Relaxed structures: TiW7

One point defect at a time was put into TiW7: W-on-Ti antisite; Ti-on-W antisite (site 2 of 4); W vacancy (site 3 of 4). The perfect cell has 32 atoms. Its lattice was held, and the atoms relaxed.

A neutral W-on-Ti antisite in TiW7 (P2/m), 32-atom cell, relaxed in PBE:
{"group": "C2/m", "cell": {"a": 11.071, "b": 8.972, "c": 10.533, "beta": 100.27}, "sites": [["Ti", "2b", 0, 0.5, 0], ["Ti", "4i", 0.2486, 0, 0.0007], ["W", "2a", 0, 0, 0], ["W", "2c", 0, 0, 0.5], ["W", "2d", 0, 0.5, 0.5], ["W", "4i", 0.1238, 0, 0.7493], ["W", "4i", 0.1239, 0.5, 0.7496], ["W", "4i", 0.1258, 0, 0.2494], ["W", "4i", 0.1263, 0.5, 0.2497], ["W", "4i", 0.2499, 0.5, 0.4994], ["W", "8j", 0.063, 0.2499, 0.3759], ["W", "8j", 0.064, 0.2493, 0.8754], ["W", "8j", 0.1866, 0.2508, 0.1253], ["W", "8j", 0.1871, 0.2504, 0.6244]]}

A neutral Ti-on-W antisite (site 2 of 4) in TiW7 (P2/m), 32-atom cell, relaxed in PBE:
32
Lattice="5.5353 4.4862 0.0087 5.5353 -4.4862 0.0087 -1.8615 0 -10.3671" pbc="T T T"
Ti 0.898 0.017 -10.354
Ti 6.433 -0.017 -10.345
W 1.852 -2.243 -9.081
Ti 4.635 -2.243 -9.069
W 1.866 2.243 -9.066
W 4.622 2.243 -9.068
W -0.021 -0.016 -7.759
W 2.748 -0.01 -7.769
W 5.514 0.016 -7.75
W 8.283 0.01 -7.76
W 3.676 -2.243 -6.457
W 6.438 -2.243 -6.471
W 3.675 2.243 -6.46
W 6.445 2.243 -6.462
W 1.837 0.004 -5.173
W 4.604 0.002 -5.173
W 7.373 -0.004 -5.165
W 4.604 4.484 -5.173
W 2.764 -2.243 -3.894
W 5.528 -2.243 -3.886
W 2.759 2.243 -3.891
W 5.531 2.243 -3.889
W 0.932 0.001 -2.593
W 3.703 -0.002 -2.588
W 6.467 -0.001 -2.584
W 9.238 0.002 -2.579
W 4.59 -2.243 -1.276
W 7.361 -2.243 -1.301
W 4.581 2.243 -1.287
W 7.352 2.243 -1.282
Ti 5.529 0.012 0.005
Ti 5.529 4.474 0.005

A neutral W vacancy (site 3 of 4) in TiW7 (P2/m), 32-atom cell, relaxed in PBE:
{"group": "C2/m", "cell": {"a": 11.071, "b": 8.972, "c": 10.533, "beta": 100.27}, "sites": [["Ti", "2a", 0, 0, 0], ["Ti", "2b", 0, 0.5, 0], ["Ti", "4i", 0.2499, 0, 0.0011], ["W", "2d", 0, 0.5, 0.5], ["W", "4i", 0.1205, 0, 0.7445], ["W", "4i", 0.1234, 0.5, 0.7499], ["W", "4i", 0.1267, 0.5, 0.2518], ["W", "4i", 0.1269, 0, 0.2525], ["W", "4i", 0.2482, 0, 0.5004], ["W", "8j", 0.0611, 0.2462, 0.3774], ["W", "8j", 0.0642, 0.2492, 0.8742], ["W", "8j", 0.1855, 0.2508, 0.1247], ["W", "8j", 0.1868, 0.2492, 0.6229]]}
